P13C2 (R-3m)

P13C2 was built from B13C2 (R-3m) by replacing B by P.

Method
r2SCAN: meta-GGA DFT (our DFT code), gave the structure
HSE06: hybrid DFT (our DFT code), relaxed for itself

Computing times, on virtual CPUs of a shared AMD EPYC server
Method | k-points | One run
r2SCAN (our DFT code) | 6×6×6 | 50 s on 1 CPU
SCAN+rVV10 (VASP) | 6×6×6 | not given
LAK (VASP) | 6×6×6 | not given
HSE06 (our DFT code) | 6×6×6 | 38 s on 6 CPUs
HISS (our DFT code) | 6×6×6 | 52 s on 6 CPUs
One run is the wall time to compute the 15-atom cell from scratch, at fixed geometry with those k-points, plus any analysis of its bands, orbitals and charges, which differs between methods.

The cell's proportions changed by 28% as it relaxed. A machine-learned potential finds that this structure, once disturbed, distorts and gains at least 340 meV per atom. The formation energy's elemental references include diamond-cubic C and orthorhombic P. HSE06 tends to make a metal's bands too wide and its moments too large, so a GGA is often nearer to measurement. The density of states is a broadened average over interpolated bands, and can be 20% or more from the value at the Fermi level itself.

Structure
The crystal is trigonal (R-3m). Its primitive cell in fractional coordinates:
a, b, c = 6.555, 6.555, 6.555 Å; α, β, γ = 78.08°, 78.08°, 78.08°
P 0 0 0
P 0.519 0.1502 0.519
P 0.481 0.8498 0.481
P 0.519 0.519 0.1502
P 0.481 0.481 0.8498
P 0.1502 0.519 0.519
P 0.8498 0.481 0.481
P 0.253 0.8909 0.253
P 0.747 0.1091 0.747
P 0.253 0.253 0.8909
P 0.747 0.747 0.1091
P 0.8909 0.253 0.253
P 0.1091 0.747 0.747
C 0.172 0.172 0.172
C 0.828 0.828 0.828

Properties
Formation energy (eV/atom): r2SCAN gives 0.808, HSE06 gives 0.876
Volume per atom (Å³): r2SCAN gives 17.71, HSE06 gives 16.97
Density of states within 0.4 eV of E_F (states/eV per atom): r2SCAN gives 0.38, HSE06 gives 0.32
Highest phonon at Γ (cm⁻¹): HSE06 gives 689

It has no band gap in r2SCAN, and the states at the Fermi level are mainly P p. It has none in HSE06 or HISS either. LAK in the program VASP disagrees on the volume per atom, giving 19.88 Å³. BLYP in the program VASP has no result, as it relaxes the crystal to another structure.

Stability
At 0 K, r2SCAN finds a vibration that is very soft or unstable. In r2SCAN it is unstable against its elements.